Relaxed structures from a DFT study of interstitial Si in SnO2 (P42/mnm)

They can include metastable forms and reference structures, such as a clean host or a free molecule. Learned potentials proposed many of the starting structures, and made any amorphous part.

A periodic cell (O48SiSn24, charge +4), relaxed in HSE06:
73
Lattice="9.5187 0 0 0 9.5187 0 0 0 9.6027" pbc="T T T"
Si 2.39 0.003 0.002
Sn 9.205 0.058 0.001
O 1.451 1.438 0
O 6.296 1.494 0
O 3.318 3.306 0
O 8.115 3.252 0
Sn 4.792 4.771 0
Sn 9.506 4.754 0
O 1.461 6.22 0
O 6.183 6.273 0
O 8 8.033 0
O 3.329 8.088 0
Sn 5.093 9.466 0
O 3.544 0.707 1.28
O 1.235 8.819 1.28
Sn 2.406 2.515 1.639
Sn 7.141 2.458 1.633
O 0.937 3.875 1.605
O 5.707 3.887 1.599
O 8.591 5.639 1.598
O 3.842 5.651 1.605
Sn 2.372 7.01 1.639
Sn 7.157 7.068 1.632
O 8.568 0.926 1.653
O 5.729 8.6 1.653
O 6.104 1.479 3.149
O 8.193 8.047 3.149
Sn 0.027 0.071 3.228
O 1.487 1.486 3.171
O 3.394 3.257 3.21
O 8.062 3.264 3.235
Sn 9.496 4.739 3.224
Sn 4.801 4.787 3.224
O 1.385 6.268 3.21
O 6.236 6.262 3.235
O 3.291 8.039 3.171
Sn 4.751 9.455 3.228
O 3.803 0.851 4.801
O 8.554 0.914 4.803
Sn 7.065 2.343 4.802
Sn 2.406 2.381 4.801
O 0.967 3.849 4.802
O 5.702 3.859 4.801
O 3.812 5.676 4.801
O 8.595 5.667 4.802
Sn 2.371 7.144 4.801
Sn 7.232 7.183 4.802
O 5.744 8.611 4.802
O 0.975 8.675 4.801
Sn 0.029 0.07 6.377
O 1.488 1.486 6.432
O 3.394 3.257 6.392
O 8.062 3.264 6.368
Sn 9.497 4.738 6.38
Sn 4.801 4.787 6.379
O 1.385 6.268 6.393
O 6.236 6.261 6.368
O 3.291 8.04 6.432
Sn 4.75 9.456 6.376
O 6.103 1.479 6.455
O 8.194 8.046 6.455
O 5.73 8.6 7.949
O 8.568 0.925 7.95
Sn 2.408 2.515 7.964
Sn 7.141 2.458 7.971
O 0.937 3.874 7.999
O 5.707 3.887 8.005
O 8.591 5.639 8.005
O 3.842 5.651 7.998
Sn 2.372 7.011 7.964
Sn 7.157 7.067 7.971
O 3.546 0.707 8.321
O 1.233 8.819 8.321

A periodic cell (O48SiSn24, charge +3, net moment 1 μB), relaxed in HSE06:
73
Lattice="9.5187 0 0 0 9.5187 0 0 0 9.6027" pbc="T T T"
Si 2.389 0.004 0.002
Sn 9.202 0.062 0.002
O 1.445 1.438 0
O 6.289 1.499 0
O 3.323 3.308 0.001
O 8.118 3.254 0
Sn 4.791 4.772 0
Sn 9.507 4.754 0
O 1.456 6.218 0
O 6.18 6.271 0
O 8.008 8.027 0.001
O 3.334 8.088 -0.001
O 3.54 0.707 1.28
O 1.239 8.818 1.274
Sn 2.41 2.514 1.639
Sn 7.141 2.459 1.632
O 0.941 3.875 1.603
O 5.711 3.89 1.597
O 8.587 5.636 1.599
O 3.838 5.651 1.605
Sn 2.369 7.011 1.639
Sn 7.157 7.066 1.633
O 8.56 0.927 1.656
O 5.737 8.598 1.653
O 6.103 1.484 3.149
O 8.193 8.042 3.149
Sn 0.028 0.068 3.228
O 1.485 1.49 3.171
O 3.398 3.262 3.21
O 8.066 3.266 3.236
Sn 9.497 4.738 3.224
Sn 4.801 4.787 3.224
O 1.381 6.263 3.211
O 6.231 6.259 3.236
O 3.293 8.036 3.171
Sn 4.747 9.46 3.224
O 3.799 0.855 4.802
O 8.553 0.912 4.805
Sn 7.068 2.342 4.802
Sn 2.407 2.383 4.801
O 0.97 3.85 4.8
O 5.706 3.86 4.801
O 3.809 5.676 4.803
O 8.591 5.666 4.802
Sn 2.371 7.143 4.801
Sn 7.23 7.184 4.801
O 5.745 8.613 4.799
O 0.979 8.671 4.801
Sn 0.032 0.065 6.38
O 1.486 1.49 6.431
O 3.397 3.263 6.392
O 8.066 3.267 6.368
Sn 9.497 4.738 6.379
Sn 4.801 4.788 6.379
O 1.381 6.264 6.393
O 6.231 6.26 6.367
O 3.293 8.036 6.431
Sn 4.749 9.459 6.375
O 6.104 1.484 6.454
O 8.194 8.042 6.454
O 5.738 8.598 7.947
O 8.561 0.928 7.951
Sn 2.41 2.514 7.964
Sn 7.141 2.459 7.97
O 0.941 3.875 7.998
O 5.711 3.89 8.004
O 8.587 5.636 8.006
O 3.838 5.651 8
Sn 2.369 7.012 7.964
Sn 7.158 7.066 7.971
O 3.541 0.708 8.328
O 1.238 8.818 8.321
Sn 5.096 9.463 9.602

A periodic cell (O48SiSn24, charge +2), relaxed in HSE06:
73
Lattice="9.5187 0 0 0 9.5187 0 0 0 9.6027" pbc="T T T"
O 8.81 1.229 1.278
O 0.702 3.522 1.268
O 3.87 0.93 1.601
Sn 2.507 2.397 1.635
Sn 7.005 2.35 1.636
O 5.642 3.818 1.595
O 3.888 5.701 1.595
Sn 2.453 7.126 1.628
Sn 7.059 7.143 1.626
O 0.921 8.537 1.647
O 5.624 8.566 1.59
O 8.592 5.733 1.652
O 1.483 6.088 3.144
O 8.028 8.182 3.143
Sn 0.054 0.02 3.215
O 6.253 1.361 3.206
O 1.488 1.468 3.167
O 8.024 3.283 3.166
O 3.259 3.386 3.207
Sn 9.456 4.732 3.22
Sn 4.782 4.785 3.22
O 6.251 6.212 3.23
O 3.261 8.056 3.231
Sn 4.731 9.482 3.22
O 3.845 0.959 4.799
O 8.661 0.969 4.796
Sn 2.377 2.393 4.799
Sn 7.135 2.356 4.796
O 0.851 3.78 4.794
O 5.667 3.79 4.794
O 3.855 5.696 4.798
O 8.61 5.733 4.798
Sn 2.334 7.054 4.797
Sn 7.177 7.213 4.796
O 0.901 8.535 4.789
O 5.657 8.571 4.795
Sn 0.058 0.013 6.367
O 6.253 1.363 6.387
O 1.486 1.467 6.427
O 8.027 3.281 6.426
O 3.258 3.388 6.389
Sn 9.455 4.733 6.371
Sn 4.781 4.785 6.374
O 1.482 6.086 6.449
O 6.251 6.21 6.361
O 3.26 8.057 6.361
O 8.03 8.179 6.447
Sn 4.73 9.483 6.373
O 8.59 5.73 7.944
O 0.921 8.536 7.938
O 3.868 0.931 7.997
Sn 2.504 2.398 7.959
Sn 7.006 2.351 7.958
O 5.643 3.818 7.992
O 3.888 5.702 8.002
Sn 2.453 7.125 7.965
Sn 7.058 7.142 7.964
O 5.623 8.566 7.997
O 8.809 1.229 8.332
O 0.701 3.518 8.322
O 1.432 1.424 9.6
O 6.211 1.436 9.599
Si 9.516 2.374 9.601
O 3.301 3.313 9.597
O 8.08 3.324 9.601
Sn 4.766 4.775 9.597
Sn 9.453 5.083 9.598
O 6.266 6.16 9.597
O 1.501 6.264 9.598
O 8.011 8.005 9.596
O 3.246 8.107 9.598
Sn 0.059 9.185 9.594
Sn 4.745 9.493 9.597

A periodic cell (O48SiSn24, charge +1, net moment 1 μB), relaxed in HSE06:
73
Lattice="9.5187 0 0 0 9.5187 0 0 0 9.6027" pbc="T T T"
O 1.438 1.433 0.02
O 6.203 1.448 0.006
Sn 9.449 5.098 0.006
O 1.526 6.235 0.006
O 3.289 8.081 0.003
Si 9.513 2.4 0.068
O 8.076 3.377 0.064
O 0.721 3.518 1.275
O 8.815 1.222 1.375
O 3.869 0.912 1.595
Sn 2.525 2.393 1.64
Sn 7.001 2.363 1.648
O 5.629 3.825 1.599
O 3.874 5.692 1.596
Sn 2.45 7.126 1.627
Sn 7.074 7.153 1.613
O 0.923 8.534 1.613
O 5.647 8.58 1.591
O 8.601 5.754 1.663
O 1.478 6.097 3.147
O 8.036 8.152 3.133
Sn 0.047 0.031 3.16
O 6.207 1.394 3.205
O 1.526 1.451 3.163
O 7.991 3.332 3.166
O 3.267 3.383 3.212
Sn 9.455 4.741 3.238
Sn 4.77 4.787 3.221
O 6.238 6.208 3.207
O 3.271 8.054 3.224
Sn 4.734 9.48 3.218
O 8.623 1.006 4.632
O 0.895 8.555 4.749
O 3.862 0.959 4.797
Sn 2.387 2.385 4.798
Sn 7.127 2.364 4.788
O 0.868 3.778 4.795
O 5.657 3.792 4.796
O 3.835 5.697 4.793
O 8.596 5.694 4.814
Sn 2.319 7.077 4.797
Sn 7.157 7.169 4.776
O 5.66 8.566 4.785
Sn 9.495 0.039 6.324
O 6.259 1.364 6.391
O 1.544 1.483 6.415
O 8.037 3.264 6.425
O 3.269 3.391 6.393
Sn 9.479 4.709 6.394
Sn 4.76 4.777 6.374
O 1.485 6.088 6.447
O 6.203 6.183 6.354
O 3.279 8.047 6.358
O 8.001 8.037 6.394
Sn 4.738 9.482 6.37
O 8.575 5.709 7.948
Sn 7.052 7.117 7.941
O 3.873 0.923 7.999
Sn 2.495 2.39 7.958
Sn 7.024 2.355 7.97
O 5.658 3.824 7.995
O 3.873 5.691 8.006
Sn 2.455 7.127 7.97
O 0.964 8.504 7.959
O 5.641 8.571 7.99
O 0.707 3.546 8.322
O 8.79 1.324 8.506
O 3.312 3.303 9.593
Sn 4.764 4.773 9.597
O 6.256 6.17 9.595
O 8.011 8.012 9.572
Sn 0.065 9.199 9.555
Sn 4.759 9.491 9.593

A periodic cell (O48SiSn24, charge +4), relaxed in DD-RSH-CAM:
73
Lattice="9.5187 0 0 0 9.5187 0 0 0 9.6027" pbc="T T T"
Si 2.389 0.004 0.001
Sn 9.218 0.041 0
O 1.458 1.427 0
O 6.303 1.496 0.001
O 3.302 3.312 0
O 8.096 3.273 0
Sn 4.793 4.765 0
Sn 9.505 4.761 0
O 1.477 6.214 0
O 6.201 6.253 0
O 7.995 8.028 0
O 3.321 8.098 -0.001
Sn 5.079 9.485 -0.001
O 3.534 0.707 1.267
O 1.245 8.818 1.267
O 8.579 0.922 1.648
Sn 2.396 2.511 1.637
Sn 7.146 2.457 1.631
O 0.924 3.868 1.602
O 5.692 3.872 1.602
O 3.855 5.658 1.601
O 8.605 5.654 1.601
Sn 2.382 7.015 1.637
Sn 7.152 7.068 1.631
O 5.719 8.604 1.647
Sn 0.009 0.081 3.24
O 1.483 1.484 3.175
O 6.123 1.471 3.152
O 3.375 3.264 3.209
O 8.053 3.275 3.231
Sn 9.503 4.74 3.222
Sn 4.794 4.786 3.221
O 1.404 6.262 3.209
O 6.244 6.251 3.232
O 3.296 8.042 3.175
O 8.175 8.055 3.152
Sn 4.77 9.445 3.239
O 3.82 0.856 4.801
O 8.553 0.935 4.803
Sn 2.405 2.379 4.802
Sn 7.067 2.36 4.802
O 0.956 3.844 4.801
O 5.687 3.855 4.801
O 3.823 5.681 4.801
O 8.611 5.671 4.801
Sn 2.373 7.146 4.802
Sn 7.231 7.166 4.802
O 5.744 8.591 4.803
O 0.959 8.669 4.802
Sn 0.011 0.08 6.365
O 1.483 1.484 6.428
O 3.375 3.264 6.394
O 8.053 3.275 6.372
Sn 9.504 4.739 6.381
Sn 4.793 4.786 6.382
O 1.404 6.261 6.394
O 6.245 6.25 6.372
O 3.296 8.042 6.428
Sn 4.768 9.446 6.366
O 6.122 1.471 6.451
O 8.175 8.055 6.451
O 8.579 0.922 7.955
Sn 2.397 2.51 7.966
Sn 7.145 2.457 7.973
O 0.924 3.867 8.001
O 5.692 3.872 8.002
O 3.854 5.658 8.001
O 8.605 5.654 8.001
Sn 2.382 7.016 7.965
Sn 7.152 7.068 7.972
O 5.719 8.603 7.956
O 3.535 0.708 8.333
O 1.244 8.818 8.334

A periodic cell (O48SiSn24, charge +3, net moment 1 μB), relaxed in DD-RSH-CAM:
73
Lattice="9.5187 0 0 0 9.5187 0 0 0 9.6027" pbc="T T T"
Si 2.39 0.004 0.001
Sn 9.216 0.044 0.001
O 1.453 1.427 0
O 6.297 1.501 0
O 3.305 3.313 0.001
O 8.097 3.276 0
Sn 4.792 4.765 0
Sn 9.506 4.761 0
O 1.474 6.212 -0.001
O 6.2 6.25 0
O 8.001 8.024 0.001
O 3.326 8.098 -0.001
O 3.529 0.709 1.268
O 1.25 8.816 1.26
O 8.573 0.925 1.65
Sn 2.398 2.509 1.637
Sn 7.146 2.458 1.631
O 0.927 3.867 1.6
O 5.695 3.873 1.6
O 3.852 5.658 1.601
O 8.603 5.652 1.602
Sn 2.381 7.016 1.637
Sn 7.151 7.067 1.631
O 5.724 8.6 1.646
Sn 0.009 0.079 3.241
O 1.482 1.487 3.175
O 6.124 1.474 3.152
O 3.378 3.269 3.209
O 8.057 3.278 3.232
Sn 9.504 4.739 3.222
Sn 4.793 4.786 3.221
O 6.24 6.246 3.232
O 1.401 6.256 3.209
O 3.296 8.039 3.175
O 8.173 8.052 3.153
Sn 4.765 9.449 3.235
O 3.817 0.861 4.801
O 8.554 0.933 4.806
Sn 2.406 2.38 4.801
Sn 7.07 2.36 4.802
O 0.959 3.844 4.8
O 5.69 3.855 4.801
O 3.82 5.681 4.803
O 8.608 5.671 4.802
Sn 2.373 7.145 4.802
Sn 7.228 7.166 4.802
O 5.744 8.592 4.799
O 0.962 8.664 4.802
Sn 0.014 0.075 6.369
O 1.483 1.487 6.428
O 3.377 3.27 6.394
O 8.057 3.28 6.372
Sn 9.505 4.739 6.381
Sn 4.793 4.787 6.381
O 6.241 6.247 6.371
O 1.401 6.256 6.394
O 3.297 8.039 6.428
Sn 4.768 9.448 6.364
O 6.124 1.475 6.45
O 8.174 8.051 6.451
O 8.573 0.926 7.957
Sn 2.398 2.509 7.966
Sn 7.146 2.458 7.972
O 0.927 3.867 8.001
O 5.695 3.873 8.001
O 3.852 5.659 8.004
O 8.603 5.653 8.003
Sn 2.38 7.017 7.965
Sn 7.152 7.068 7.973
O 5.725 8.6 7.953
O 3.53 0.71 8.341
O 1.248 8.817 8.333
Sn 5.081 9.482 9.601

A periodic cell (O48SiSn24, charge +2), relaxed in DD-RSH-CAM:
73
Lattice="9.5187 0 0 0 9.5187 0 0 0 9.6027" pbc="T T T"
O 8.808 1.239 1.266
O 0.705 3.51 1.253
O 3.861 0.915 1.597
Sn 2.502 2.385 1.634
Sn 7.011 2.364 1.633
O 5.651 3.834 1.592
O 3.868 5.682 1.598
O 8.591 5.717 1.645
Sn 2.453 7.132 1.626
Sn 7.059 7.136 1.625
O 0.922 8.552 1.639
O 5.645 8.585 1.593
O 1.471 6.111 3.148
O 8.04 8.159 3.146
Sn 0.065 0.002 3.224
O 6.245 1.383 3.203
O 1.483 1.466 3.171
O 8.028 3.283 3.17
O 3.268 3.366 3.204
Sn 4.78 4.778 3.217
Sn 9.444 4.752 3.232
O 6.237 6.222 3.226
O 3.277 8.047 3.226
Sn 4.732 9.49 3.216
O 3.838 0.947 4.799
O 8.653 0.95 4.796
Sn 2.375 2.392 4.796
Sn 7.137 2.357 4.796
O 0.859 3.799 4.795
O 5.674 3.802 4.794
O 3.848 5.677 4.798
O 8.587 5.729 4.799
Sn 2.354 7.058 4.794
Sn 7.157 7.21 4.795
O 0.925 8.538 4.788
O 5.663 8.59 4.795
O 6.245 1.384 6.39
O 1.482 1.466 6.423
O 8.03 3.282 6.423
O 3.266 3.365 6.39
Sn 4.779 4.777 6.376
Sn 9.445 4.75 6.363
O 1.47 6.11 6.444
O 6.236 6.221 6.365
O 3.274 8.046 6.366
O 8.041 8.155 6.443
Sn 0.07 9.512 6.355
Sn 4.732 9.491 6.376
O 0.921 8.551 7.946
O 3.859 0.915 8.002
Sn 2.499 2.385 7.962
Sn 7.012 2.365 7.962
O 5.651 3.834 7.996
O 3.867 5.682 7.999
O 8.589 5.716 7.952
Sn 2.453 7.131 7.967
Sn 7.058 7.135 7.965
O 5.643 8.586 7.995
O 8.807 1.241 8.348
O 0.704 3.508 8.335
O 1.419 1.432 9.6
O 6.204 1.455 9.599
Si 9.515 2.375 9.601
O 3.308 3.293 9.598
O 8.092 3.318 9.601
Sn 4.758 4.776 9.598
Sn 9.472 5.068 9.599
O 6.239 6.184 9.597
O 1.5 6.275 9.598
O 8.012 7.992 9.596
O 3.272 8.084 9.598
Sn 0.04 9.199 9.594
Sn 4.754 9.492 9.598

A periodic cell (O48SiSn24, charge +1, net moment 1 μB), relaxed in DD-RSH-CAM:
73
Lattice="9.5187 0 0 0 9.5187 0 0 0 9.6027" pbc="T T T"
O 1.428 1.441 0.029
O 6.199 1.466 0.008
Sn 9.462 5.082 0.002
O 1.514 6.247 0.005
O 3.305 8.065 0.003
Si 9.514 2.397 0.083
O 8.09 3.369 0.076
O 0.724 3.512 1.276
O 8.813 1.229 1.383
O 3.867 0.903 1.592
Sn 2.522 2.379 1.638
Sn 7.005 2.375 1.649
O 5.635 3.835 1.596
O 3.861 5.679 1.597
Sn 2.448 7.129 1.623
Sn 7.077 7.151 1.61
O 0.921 8.548 1.603
O 5.66 8.592 1.589
O 8.604 5.739 1.651
O 1.47 6.112 3.149
O 8.042 8.134 3.132
Sn 0.049 0.029 3.154
O 6.199 1.413 3.201
O 1.526 1.453 3.167
O 7.995 3.333 3.171
O 3.279 3.362 3.207
Sn 4.769 4.782 3.218
Sn 9.445 4.755 3.24
O 6.227 6.216 3.199
O 3.281 8.045 3.217
Sn 4.737 9.486 3.213
O 8.613 0.989 4.621
O 0.908 8.559 4.737
O 3.856 0.946 4.797
Sn 2.388 2.389 4.797
Sn 7.129 2.362 4.788
O 0.872 3.798 4.788
O 5.665 3.804 4.795
O 3.831 5.682 4.792
O 8.577 5.689 4.808
Sn 2.334 7.08 4.794
Sn 7.138 7.164 4.771
O 5.661 8.58 4.784
Sn 9.509 0.018 6.307
O 6.25 1.386 6.397
O 1.544 1.494 6.408
O 8.043 3.263 6.423
O 3.278 3.375 6.399
Sn 9.468 4.726 6.381
Sn 4.759 4.771 6.377
O 1.476 6.106 6.44
O 6.188 6.192 6.358
O 3.288 8.04 6.362
O 8.001 8.007 6.384
Sn 4.739 9.488 6.373
Sn 7.052 7.113 7.942
O 3.865 0.914 8.003
Sn 2.489 2.381 7.963
Sn 7.03 2.366 7.974
O 5.665 3.833 7.999
O 3.861 5.678 8.006
O 8.573 5.695 7.956
Sn 2.455 7.128 7.971
O 0.975 8.513 7.976
O 5.654 8.583 7.989
O 0.708 3.536 8.346
O 8.783 1.337 8.539
O 3.317 3.286 9.595
Sn 4.76 4.773 9.597
O 6.243 6.184 9.595
O 8.022 7.999 9.57
Sn 0.054 9.212 9.553
Sn 4.763 9.491 9.593
